Relaxed structures: BiAlO3

The amount of Sn in BiAlO3 was varied, by putting it in place of one Al atom in cells of 40 and 20 atoms. In each cell the atoms and the lattice relaxed.

Sn substituting for Al in BiAlO3 (R3c), 12.5% Sn, relaxed in PBEsol (VASP):
{"group": "R3", "cell": {"a": 10.841, "c": 13.391}, "sites": [["Al", "3a", 0, 0, 0.2205], ["Al", "9b", 0.0001, 0.5002, 0.222], ["Al", "9b", 0.002, 0.5023, 0.7224], ["Bi", "3a", 0, 0, 0.4855], ["Bi", "3a", 0, 0, 0.9945], ["Bi", "9b", 0.014, 0.5018, 0.9924], ["Bi", "9b", 0.1679, 0.8276, 0.8281], ["O", "9b", 0.0006, 0.2262, 0.4635], ["O", "9b", 0.0019, 0.2715, 0.9651], ["O", "9b", 0.0086, 0.7311, 0.4567], ["O", "9b", 0.009, 0.7763, 0.957], ["O", "9b", 0.0492, 0.8848, 0.622], ["O", "9b", 0.0696, 0.1616, 0.1292], ["O", "9b", 0.1698, 0.0987, 0.2959], ["O", "9b", 0.182, 0.0593, 0.7961], ["Sn", "3a", 0, 0, 0.7208]]}

Sn substituting for Al in BiAlO3 (R3c), 25% Sn, relaxed in PBEsol (VASP):
20
Lattice="0 2.7385 -4.7433 0 2.7385 4.7433 8.9742 0 -3.1622" pbc="T T T"
Al 2.919 2.739 -4.743
Bi 6.724 2.739 -4.743
O 3.891 3.962 -3.683
O 1.716 2.467 -3.208
O 8.496 2.995 -3.203
O 6.269 1.631 -2.575
O 6.269 4.153 -2.043
O 3.891 0.306 -1.59
Al 0.765 2.739 -1.581
Bi 4.284 2.739 -1.581
Al 7.529 2.739 -1.581
O 8.496 1.206 -0.993
O 1.716 4.284 -1.003
O 1.716 1.465 -0.532
O 8.496 4.015 -0.548
O 6.269 2.432 -0.125
O 3.891 3.947 0.53
Bi 1.981 2.739 1.581
Sn 5.228 2.739 1.581
Bi 8.878 2.739 1.581
